Relaxed structures: ScIn2Ga3N6

In ScIn2Ga3N6, one N atom in 24 (next to 3 Ga and 1 Sc) was replaced by C or Ge. All runs used one cell of 48 atoms, in which the atoms and the lattice relaxed.

ScIn2Ga3N6 (P3m1), relaxed in r2SCAN:
{"group": "P3m1", "cell": {"a": 3.358, "c": 16.302}, "sites": [["Ga", "1a", 0, 0, 0.8432], ["Ga", "1c", "2/3", "1/3", 0.3234], ["Ga", "1c", "2/3", "1/3", 0.9977], ["In", "1a", 0, 0, 0.4928], ["In", "1c", "2/3", "1/3", 0.6754], ["N", "1a", 0, 0, 0.0341], ["N", "1a", 0, 0, 0.3586], ["N", "1a", 0, 0, 0.7246], ["N", "1c", "2/3", "1/3", 0.2051], ["N", "1c", "2/3", "1/3", 0.5431], ["N", "1c", "2/3", "1/3", 0.8781], ["Sc", "1a", 0, 0, 0.1639]]}

ScIn2Ga3N6 (P3m1), relaxed in PBEsol:
{"group": "P3m1", "cell": {"a": 3.352, "c": 16.269}, "sites": [["Ga", "1a", 0, 0, 0.8434], ["Ga", "1b", "1/3", "2/3", 0.3232], ["Ga", "1b", "1/3", "2/3", 0.9983], ["In", "1a", 0, 0, 0.4926], ["In", "1b", "1/3", "2/3", 0.6751], ["N", "1a", 0, 0, 0.0346], ["N", "1a", 0, 0, 0.3584], ["N", "1a", 0, 0, 0.7245], ["N", "1b", "1/3", "2/3", 0.2046], ["N", "1b", "1/3", "2/3", 0.5429], ["N", "1b", "1/3", "2/3", 0.8783], ["Sc", "1a", 0, 0, 0.1639]]}

ScIn2Ga3N6 (P3m1), relaxed in r2SCAN+D3(BJ)-ATM:
{"group": "P3m1", "cell": {"a": 3.351, "c": 16.267}, "sites": [["Ga", "1a", 0, 0, 0.8433], ["Ga", "1c", "2/3", "1/3", 0.3234], ["Ga", "1c", "2/3", "1/3", 0.9978], ["In", "1a", 0, 0, 0.4927], ["In", "1c", "2/3", "1/3", 0.6754], ["N", "1a", 0, 0, 0.034], ["N", "1a", 0, 0, 0.3585], ["N", "1a", 0, 0, 0.7247], ["N", "1c", "2/3", "1/3", 0.2051], ["N", "1c", "2/3", "1/3", 0.5431], ["N", "1c", "2/3", "1/3", 0.8781], ["Sc", "1a", 0, 0, 0.1638]]}

ScIn2Ga3N6 (P3m1), relaxed in HSE06:
{"group": "P3m1", "cell": {"a": 3.357, "c": 16.253}, "sites": [["Ga", "1a", 0, 0, 0.8429], ["Ga", "1c", "2/3", "1/3", 0.3238], ["Ga", "1c", "2/3", "1/3", 0.9978], ["In", "1a", 0, 0, 0.4933], ["In", "1c", "2/3", "1/3", 0.6753], ["N", "1a", 0, 0, 0.0342], ["N", "1a", 0, 0, 0.3592], ["N", "1a", 0, 0, 0.7238], ["N", "1c", "2/3", "1/3", 0.205], ["N", "1c", "2/3", "1/3", 0.5428], ["N", "1c", "2/3", "1/3", 0.8778], ["Sc", "1a", 0, 0, 0.1642]]}

C substituting for N (next to 3 Ga and 1 Sc) in ScIn2Ga3N6 (P3m1), 1 in 24, spin-polarized, relaxed in r2SCAN:
{"group": "P3m1", "cell": {"a": 6.741, "c": 16.257}, "sites": [["C", "1a", 0, 0, 0.9729], ["Ga", "1a", 0, 0, 0.1562], ["Ga", "1b", "1/3", "2/3", 0.0016], ["Ga", "1b", "1/3", "2/3", 0.6767], ["Ga", "3d", 0.0005, 0.5003, 0.1565], ["Ga", "3d", 0.3331, 0.1665, 0.6764], ["Ga", "3d", 0.3393, 0.1697, 0.001], ["In", "1a", 0, 0, 0.5067], ["In", "1b", "1/3", "2/3", 0.3244], ["In", "3d", 0.3333, 0.1666, 0.3241], ["In", "3d", 0.5, 0.0001, 0.5069], ["N", "1a", 0, 0, 0.2754], ["N", "1a", 0, 0, 0.6413], ["N", "1b", "1/3", "2/3", 0.1218], ["N", "1b", "1/3", "2/3", 0.4572], ["N", "1b", "1/3", "2/3", 0.7954], ["N", "3d", 0, 0.5, 0.6416], ["N", "3d", 0.0002, 0.5001, 0.2755], ["N", "3d", 0.3319, 0.1659, 0.7951], ["N", "3d", 0.3334, 0.1667, 0.457], ["N", "3d", 0.3345, 0.1672, 0.1223], ["N", "3d", 0.5005, 0.0011, 0.9657], ["Sc", "1a", 0, 0, 0.8362], ["Sc", "3d", 0.0001, 0.5, 0.836]]}

C substituting for N (next to 3 Ga and 1 Sc) in ScIn2Ga3N6 (P3m1), 1 in 24, spin-polarized, relaxed in PBEsol:
{"group": "P3m1", "cell": {"a": 6.727, "c": 16.217}, "sites": [["C", "1a", 0, 0, 0.9729], ["Ga", "1a", 0, 0, 0.1557], ["Ga", "1b", "1/3", "2/3", 0.0008], ["Ga", "1b", "1/3", "2/3", 0.6769], ["Ga", "3d", 0.0008, 0.5004, 0.156], ["Ga", "3d", 0.3329, 0.1665, 0.6767], ["Ga", "3d", 0.3382, 0.1691, 0.0001], ["In", "1a", 0, 0, 0.5069], ["In", "1b", "1/3", "2/3", 0.3245], ["In", "3d", 0.3332, 0.1666, 0.3243], ["In", "3d", 0.5, 0.0001, 0.5072], ["N", "1a", 0, 0, 0.2753], ["N", "1a", 0, 0, 0.6415], ["N", "1b", "1/3", "2/3", 0.1214], ["N", "1b", "1/3", "2/3", 0.4572], ["N", "1b", "1/3", "2/3", 0.796], ["N", "3d", 0, 0.5, 0.6418], ["N", "3d", 0.0001, 0.5001, 0.2754], ["N", "3d", 0.3319, 0.1659, 0.7957], ["N", "3d", 0.3335, 0.1667, 0.4571], ["N", "3d", 0.3344, 0.1672, 0.1221], ["N", "3d", 0.5005, 0.0011, 0.9653], ["Sc", "1a", 0, 0, 0.8369], ["Sc", "3d", 0, 0.5, 0.8361]]}

C substituting for N (next to 3 Ga and 1 Sc) in ScIn2Ga3N6 (P3m1), 1 in 24, spin-polarized, relaxed in r2SCAN+D3(BJ)-ATM:
{"group": "P3m1", "cell": {"a": 6.725, "c": 16.219}, "sites": [["C", "1a", 0, 0, 0.973], ["Ga", "1a", 0, 0, 0.156], ["Ga", "1b", "1/3", "2/3", 0.0015], ["Ga", "1b", "1/3", "2/3", 0.6767], ["Ga", "3d", 0.0006, 0.5003, 0.1563], ["Ga", "3d", 0.333, 0.1665, 0.6764], ["Ga", "3d", 0.3394, 0.1697, 0.0009], ["In", "1a", 0, 0, 0.5068], ["In", "1b", "1/3", "2/3", 0.3244], ["In", "3d", 0.3333, 0.1666, 0.3241], ["In", "3d", 0.5, 0.0001, 0.507], ["N", "1a", 0, 0, 0.2753], ["N", "1a", 0, 0, 0.6414], ["N", "1b", "1/3", "2/3", 0.1217], ["N", "1b", "1/3", "2/3", 0.4572], ["N", "1b", "1/3", "2/3", 0.7954], ["N", "3d", 0, 0.5, 0.6417], ["N", "3d", 0.0002, 0.5001, 0.2754], ["N", "3d", 0.3318, 0.1659, 0.7951], ["N", "3d", 0.3335, 0.1667, 0.457], ["N", "3d", 0.3345, 0.1672, 0.1222], ["N", "3d", 0.5005, 0.001, 0.9657], ["Sc", "1a", 0, 0, 0.8365], ["Sc", "3d", 0.0001, 0.5, 0.836]]}

C substituting for N (next to 3 Ga and 1 Sc) in ScIn2Ga3N6 (P3m1), 1 in 24, spin-polarized, relaxed in HSE06:
{"group": "P3m1", "cell": {"a": 6.739, "c": 16.209}, "sites": [["C", "1a", 0, 0, 0.9728], ["Ga", "1a", 0, 0, 0.1564], ["Ga", "1b", "1/3", "2/3", 0.0017], ["Ga", "1b", "1/3", "2/3", 0.6762], ["Ga", "3d", 0.0005, 0.5002, 0.1569], ["Ga", "3d", 0.3331, 0.1665, 0.676], ["Ga", "3d", 0.3403, 0.1702, 0.0011], ["In", "1a", 0, 0, 0.5062], ["In", "1b", "1/3", "2/3", 0.3246], ["In", "3d", 0.3332, 0.1666, 0.3242], ["In", "3d", 0.5001, 0.0001, 0.5064], ["N", "1a", 0, 0, 0.2762], ["N", "1a", 0, 0, 0.6407], ["N", "1b", "1/3", "2/3", 0.1221], ["N", "1b", "1/3", "2/3", 0.4576], ["N", "1b", "1/3", "2/3", 0.7954], ["N", "3d", 0.0003, 0.5002, 0.2765], ["N", "3d", 0.3318, 0.1659, 0.7951], ["N", "3d", 0.3334, 0.1667, 0.4573], ["N", "3d", 0.3346, 0.1673, 0.1226], ["N", "3d", 0.5, 0, 0.641], ["N", "3d", 0.5005, 0.001, 0.9655], ["Sc", "1a", 0, 0, 0.8357], ["Sc", "3d", 0.0001, 0.5001, 0.8356]]}

Ge substituting for N (next to 3 Ga and 1 Sc) in ScIn2Ga3N6 (P3m1), 1 in 24, spin-polarized, relaxed in r2SCAN:
{"group": "P3m1", "cell": {"a": 6.762, "c": 16.57}, "sites": [["Ga", "1a", 0, 0, 0.1596], ["Ga", "1b", "1/3", "2/3", 0.0079], ["Ga", "1b", "1/3", "2/3", 0.676], ["Ga", "3d", 0.0009, 0.5004, 0.1636], ["Ga", "3d", 0.3517, 0.1758, 0.6712], ["Ga", "3d", 0.3572, 0.1786, 0.0115], ["Ge", "1a", 0, 0, 0.945], ["In", "1a", 0, 0, 0.5098], ["In", "1b", "1/3", "2/3", 0.3267], ["In", "3d", 0.0011, 0.5006, 0.504], ["In", "3d", 0.331, 0.1655, 0.3266], ["N", "1a", 0, 0, 0.277], ["N", "1a", 0, 0, 0.6446], ["N", "1b", "1/3", "2/3", 0.1271], ["N", "1b", "1/3", "2/3", 0.4561], ["N", "1b", "1/3", "2/3", 0.7938], ["N", "3d", 0, 0.5, 0.2801], ["N", "3d", 0.0026, 0.5013, 0.6355], ["N", "3d", 0.3299, 0.1649, 0.4575], ["N", "3d", 0.3391, 0.1695, 0.1293], ["N", "3d", 0.3525, 0.1762, 0.7871], ["N", "3d", 0.5009, 0.0019, 0.9706], ["Sc", "1a", 0, 0, 0.7894], ["Sc", "3d", 0.5008, 0.0017, 0.8387]]}

Ge substituting for N (next to 3 Ga and 1 Sc) in ScIn2Ga3N6 (P3m1), 1 in 24, spin-polarized, relaxed in PBEsol:
{"group": "P3m1", "cell": {"a": 6.744, "c": 16.562}, "sites": [["Ga", "1a", 0, 0, 0.1596], ["Ga", "1b", "1/3", "2/3", 0.0074], ["Ga", "1b", "1/3", "2/3", 0.6761], ["Ga", "3d", 0.0013, 0.5007, 0.1637], ["Ga", "3d", 0.3523, 0.1762, 0.6712], ["Ga", "3d", 0.3578, 0.1789, 0.0115], ["Ge", "1a", 0, 0, 0.9427], ["In", "1a", 0, 0, 0.5103], ["In", "1b", "1/3", "2/3", 0.3273], ["In", "3d", 0.001, 0.5005, 0.5043], ["In", "3d", 0.3309, 0.1655, 0.3272], ["N", "1a", 0, 0, 0.2769], ["N", "1a", 0, 0, 0.6451], ["N", "1b", "1/3", "2/3", 0.1267], ["N", "1b", "1/3", "2/3", 0.4563], ["N", "1b", "1/3", "2/3", 0.7942], ["N", "3d", 0, 0.5, 0.2803], ["N", "3d", 0.003, 0.5015, 0.6356], ["N", "3d", 0.3297, 0.1649, 0.4577], ["N", "3d", 0.339, 0.1695, 0.1291], ["N", "3d", 0.3523, 0.1761, 0.7877], ["N", "3d", 0.5007, 0.0015, 0.9697], ["Sc", "1a", 0, 0, 0.7871], ["Sc", "3d", 0.5007, 0.0013, 0.8386]]}

Ge substituting for N (next to 3 Ga and 1 Sc) in ScIn2Ga3N6 (P3m1), 1 in 24, spin-polarized, relaxed in r2SCAN+D3(BJ)-ATM:
{"group": "P3m1", "cell": {"a": 6.745, "c": 16.537}, "sites": [["Ga", "1a", 0, 0, 0.1595], ["Ga", "1b", "1/3", "2/3", 0.0079], ["Ga", "1b", "1/3", "2/3", 0.676], ["Ga", "3d", 0.001, 0.5005, 0.1635], ["Ga", "3d", 0.3517, 0.1759, 0.6712], ["Ga", "3d", 0.3571, 0.1785, 0.0115], ["Ge", "1a", 0, 0, 0.9448], ["In", "1a", 0, 0, 0.51], ["In", "1b", "1/3", "2/3", 0.3267], ["In", "3d", 0.0011, 0.5006, 0.504], ["In", "3d", 0.331, 0.1655, 0.3267], ["N", "1a", 0, 0, 0.2769], ["N", "1a", 0, 0, 0.6447], ["N", "1b", "1/3", "2/3", 0.127], ["N", "1b", "1/3", "2/3", 0.456], ["N", "1b", "1/3", "2/3", 0.7938], ["N", "3d", 0.0028, 0.5014, 0.6355], ["N", "3d", 0.3298, 0.1649, 0.4575], ["N", "3d", 0.3389, 0.1695, 0.1293], ["N", "3d", 0.3527, 0.1763, 0.7871], ["N", "3d", 0.5, 0, 0.28], ["N", "3d", 0.5009, 0.0018, 0.9707], ["Sc", "1a", 0, 0, 0.7893], ["Sc", "3d", 0.5008, 0.0016, 0.8388]]}
